Relaxed structures: In5Ga3P3As5

One point defect at a time was put into In5Ga3P3As5: As vacancy (site 4 of 4); In vacancy (next to 3 As and 1 P). The perfect cell has 32 atoms. Its lattice was held, and the atoms relaxed.

In5Ga3P3As5 (Pmm2), relaxed in r2SCAN+rVV10:
{"group": "Pmm2", "cell": {"a": 4.126, "b": 8.248, "c": 11.723}, "sites": [["As", "1c", 0.5, 0, 0.2675], ["As", "1c", 0.5, 0, 0.7569], ["As", "1d", 0.5, 0.5, 0.7407], ["As", "2g", 0, 0.2403, 0.9991], ["Ga", "1a", 0, 0, 0.3805], ["Ga", "1a", 0, 0, 0.8757], ["Ga", "1b", 0, 0.5, 0.3754], ["In", "1b", 0, 0.5, 0.8729], ["In", "2h", 0.5, 0.2449, 0.6132], ["In", "2h", 0.5, 0.252, 0.1347], ["P", "1d", 0.5, 0.5, 0.2652], ["P", "2g", 0, 0.2496, 0.4856]]}

A neutral As vacancy (site 4 of 4) in In5Ga3P3As5 (Pmm2), 32-atom cell, spin-polarized, relaxed in r2SCAN:
{"group": "Fmm2", "cell": {"a": 8.287, "b": 16.547, "c": 23.55}, "sites": [["As", "4a", 0, 0, 0.3708], ["As", "4a", 0, 0, 0.6225], ["As", "4a", 0, 0, 0.8728], ["As", "8c", 0, 0.2485, 0.8788], ["As", "16e", 0.2411, 0.1186, 0.2482], ["Ga", "8b", 0.25, 0.25, 0.065], ["Ga", "8d", 0.235, 0, 0.5616], ["Ga", "8d", 0.2459, 0, 0.8114], ["In", "8b", 0.25, 0.25, 0.3111], ["In", "8c", 0, 0.0949, 0.1733], ["In", "8c", 0, 0.1221, 0.4429], ["In", "8c", 0, 0.1224, 0.9446], ["In", "8c", 0, 0.1339, 0.6857], ["P", "8c", 0, 0.2387, 0.1198], ["P", "16e", 0.2492, 0.1244, 0.5092]]}

A neutral As vacancy (site 4 of 4) in In5Ga3P3As5 (Pmm2), 32-atom cell, spin-polarized, relaxed in PBEsol (doubtful):
{"group": "Fmm2", "cell": {"a": 8.261, "b": 16.509, "c": 23.428}, "sites": [["As", "4a", 0, 0, 0.1231], ["As", "4a", 0, 0, 0.3723], ["As", "4a", 0, 0, 0.871], ["As", "8c", 0, 0.2488, 0.3792], ["As", "16e", 0.2378, 0.1186, 0.7473], ["Ga", "8b", 0.25, 0.25, 0.0643], ["Ga", "8d", 0.2423, 0, 0.0647], ["Ga", "8d", 0.2468, 0, 0.3111], ["In", "8b", 0.25, 0.25, 0.311], ["In", "8c", 0, 0.0957, 0.6701], ["In", "8c", 0, 0.1211, 0.944], ["In", "8c", 0, 0.1222, 0.4447], ["In", "8c", 0, 0.1337, 0.1862], ["P", "8c", 0, 0.2397, 0.6192], ["P", "16e", 0.2495, 0.1237, 0.5098]]}

A neutral As vacancy (site 4 of 4) in In5Ga3P3As5 (Pmm2), 32-atom cell, spin-polarized, relaxed in r2SCAN+rVV10:
{"group": "Fmm2", "cell": {"a": 8.251, "b": 16.497, "c": 23.446}, "sites": [["As", "4a", 0, 0, 0.1228], ["As", "4a", 0, 0, 0.3725], ["As", "4a", 0, 0, 0.8707], ["As", "8c", 0, 0.2486, 0.379], ["As", "16e", 0.2398, 0.1186, 0.7479], ["Ga", "8b", 0.25, 0.25, 0.0649], ["Ga", "8d", 0.2375, 0, 0.0626], ["Ga", "8d", 0.2461, 0, 0.3112], ["In", "8b", 0.25, 0.25, 0.311], ["In", "8c", 0, 0.0945, 0.6721], ["In", "8c", 0, 0.1217, 0.9431], ["In", "8c", 0, 0.1224, 0.4446], ["In", "8c", 0, 0.134, 0.1859], ["P", "8c", 0, 0.2387, 0.6197], ["P", "16e", 0.2496, 0.1242, 0.0095]]}

A neutral In vacancy (next to 3 As and 1 P) in In5Ga3P3As5 (Pmm2), 32-atom cell, relaxed in r2SCAN:
31
Lattice="8.2868 0 0 -4.1434 -8.2736 0 -4.1434 0 -11.7748" pbc="T T T"
As -4.396 -1.927 -11.629
As 0.252 -1.927 -11.629
In -2.072 -2.088 -10.3
In -2.072 -6.287 -10.177
In -6.215 -6.063 -10.164
As 2.072 -0.265 -8.77
As -6.215 -8.264 -8.662
P -2.072 -4.152 -8.684
P 2.072 -3.97 -8.671
Ga -4.17 -4.132 -7.398
Ga 0.026 -4.132 -7.398
Ga 0.035 -0.056 -7.361
Ga 4.109 -0.056 -7.361
P -4.128 -6.237 -6.095
P -0.016 -6.237 -6.095
P -0.02 -2.082 -6.05
P 4.164 -2.082 -6.05
In -2.072 -6.264 -4.56
In 2.072 -6.254 -4.583
In 2.072 -2.034 -4.571
In -2.072 -2.023 -4.525
As -2.072 -4.154 -3.029
As 2.072 -4.13 -3.027
As 2.072 -8.25 -2.851
As 2.072 -0.02 -2.853
In -0.008 -4.025 -1.423
In 4.151 -4.025 -1.423
Ga 0.004 -0.045 -1.421
Ga 4.14 -0.045 -1.421
As -0.007 -6.26 -0.015
As 4.15 -6.26 -0.015

A neutral In vacancy (next to 3 As and 1 P) in In5Ga3P3As5 (Pmm2), 32-atom cell, relaxed in PBEsol:
31
Lattice="8.2614 0 0 -4.1307 -8.2546 0 -4.1307 0 -11.7141" pbc="T T T"
As -4.452 -1.917 -11.509
As 0.322 -1.917 -11.509
In -2.065 -2.088 -10.265
In -2.065 -6.28 -10.099
In -6.196 -6.037 -10.094
As 2.065 -0.346 -8.799
P 2.065 -3.902 -8.669
As -6.196 -8.249 -8.624
P -2.065 -4.138 -8.642
Ga -4.168 -4.121 -7.373
Ga 0.037 -4.121 -7.373
Ga 0.057 -0.058 -7.344
Ga 4.074 -0.058 -7.344
P -4.113 -6.223 -6.078
P -0.017 -6.223 -6.078
P -0.018 -2.077 -6.025
P 4.148 -2.077 -6.025
In 2.065 -6.238 -4.571
In 2.065 -2.029 -4.55
In -2.065 -6.256 -4.541
In -2.065 -2.015 -4.508
As -2.065 -4.144 -3.008
As 2.065 -4.119 -2.999
As 2.065 -8.227 -2.837
As 2.065 -0.025 -2.825
In -0.01 -3.995 -1.394
In 4.141 -3.995 -1.394
Ga -0.003 -0.061 -1.399
Ga 4.134 -0.061 -1.399
As -0.005 -6.243 -0.009
As 4.136 -6.243 -0.009

A neutral In vacancy (next to 3 As and 1 P) in In5Ga3P3As5 (Pmm2), 32-atom cell, relaxed in r2SCAN+rVV10:
31
Lattice="8.2514 0 0 -4.1257 -8.2485 0 -4.1257 0 -11.7229" pbc="T T T"
As -4.406 -1.918 -11.553
As 0.281 -1.918 -11.553
In -2.063 -2.083 -10.266
In -2.063 -6.274 -10.126
In -6.189 -6.036 -10.113
As 2.063 -0.297 -8.755
P 2.063 -3.926 -8.652
As -6.189 -8.239 -8.63
P -2.063 -4.138 -8.649
Ga -4.155 -4.116 -7.372
Ga 0.029 -4.116 -7.372
Ga 0.04 -0.059 -7.337
Ga 4.086 -0.059 -7.337
P -4.109 -6.218 -6.078
P -0.017 -6.218 -6.078
P -0.021 -2.075 -6.025
P 4.147 -2.075 -6.025
In 2.063 -6.236 -4.567
In -2.063 -6.249 -4.54
In -2.063 -2.015 -4.501
In 2.063 -2.027 -4.55
As -2.063 -4.143 -3.013
As 2.063 -4.119 -3.01
As 2.063 -8.222 -2.836
As 2.063 -0.023 -2.832
In -0.008 -4.005 -1.407
In 4.134 -4.005 -1.407
Ga 0.001 -0.051 -1.408
Ga 4.125 -0.051 -1.408
As -0.007 -6.241 -0.014
As 4.132 -6.241 -0.014
